Relaxed structures: Ni5Ag

In Ni5Ag, every Ag atom was replaced by Cu or Au. Each began in the structure of Ni5Ag, and the atoms and the lattice relaxed within its symmetry.

Ni5Ag (P4/mmm), spin-polarized, relaxed in BLYP (VASP):
{"group": "P4/mmm", "cell": {"a": 2.645, "c": 10.947}, "sites": [["Ag", "1d", 0.5, 0.5, 0.5], ["Ni", "1a", 0, 0, 0], ["Ni", "2g", 0, 0, 0.3048], ["Ni", "2h", 0.5, 0.5, 0.1549]]}

Ni5Ag (P4/mmm), spin-polarized, relaxed in OFR2 (VASP):
{"group": "P4/mmm", "cell": {"a": 2.551, "c": 10.573}, "sites": [["Ag", "1d", 0.5, 0.5, 0.5], ["Ni", "1a", 0, 0, 0], ["Ni", "2g", 0, 0, 0.3081], ["Ni", "2h", 0.5, 0.5, 0.1561]]}

Ni5Cu (P4/mmm), spin-polarized, relaxed in BLYP (VASP):
{"group": "P4/mmm", "cell": {"a": 2.543, "c": 10.806}, "sites": [["Cu", "1d", 0.5, 0.5, 0.5], ["Ni", "1a", 0, 0, 0], ["Ni", "2g", 0, 0, 0.3271], ["Ni", "2h", 0.5, 0.5, 0.1647]]}

Ni5Au (P4/mmm), spin-polarized, relaxed in BLYP (VASP):
{"group": "P4/mmm", "cell": {"a": 2.693, "c": 10.667}, "sites": [["Au", "1d", 0.5, 0.5, 0.5], ["Ni", "1a", 0, 0, 0], ["Ni", "2g", 0, 0, 0.3044], ["Ni", "2h", 0.5, 0.5, 0.1541]]}

Ni5Au (P4/mmm), spin-polarized, relaxed in OFR2 (VASP):
{"group": "P4/mmm", "cell": {"a": 2.601, "c": 10.302}, "sites": [["Au", "1d", 0.5, 0.5, 0.5], ["Ni", "1a", 0, 0, 0], ["Ni", "2g", 0, 0, 0.3074], ["Ni", "2h", 0.5, 0.5, 0.1553]]}

Ni5Cu (P4/mmm), held on the lattice of Ni5Ag, spin-polarized, relaxed in r2SCAN (our DFT code):
{"group": "P4/mmm", "cell": {"a": 2.562, "c": 10.657}, "sites": [["Cu", "1d", 0.5, 0.5, 0.5], ["Ni", "1a", 0, 0, 0], ["Ni", "2g", 0, 0, 0.3265], ["Ni", "2h", 0.5, 0.5, 0.1654]]}

Ni5Cu (P4/mmm), held on the lattice of Ni5Ag, spin-polarized, relaxed in PBEsol (our DFT code):
{"group": "P4/mmm", "cell": {"a": 2.553, "c": 10.539}, "sites": [["Cu", "1d", 0.5, 0.5, 0.5], ["Ni", "1a", 0, 0, 0], ["Ni", "2g", 0, 0, 0.3269], ["Ni", "2h", 0.5, 0.5, 0.1648]]}

Ni5Cu (P4/mmm), held on the lattice of Ni5Ag, spin-polarized, relaxed in BLYP (VASP):
{"group": "P4/mmm", "cell": {"a": 2.645, "c": 10.947}, "sites": [["Cu", "1d", 0.5, 0.5, 0.5], ["Ni", "1a", 0, 0, 0], ["Ni", "2g", 0, 0, 0.3247], ["Ni", "2h", 0.5, 0.5, 0.1642]]}
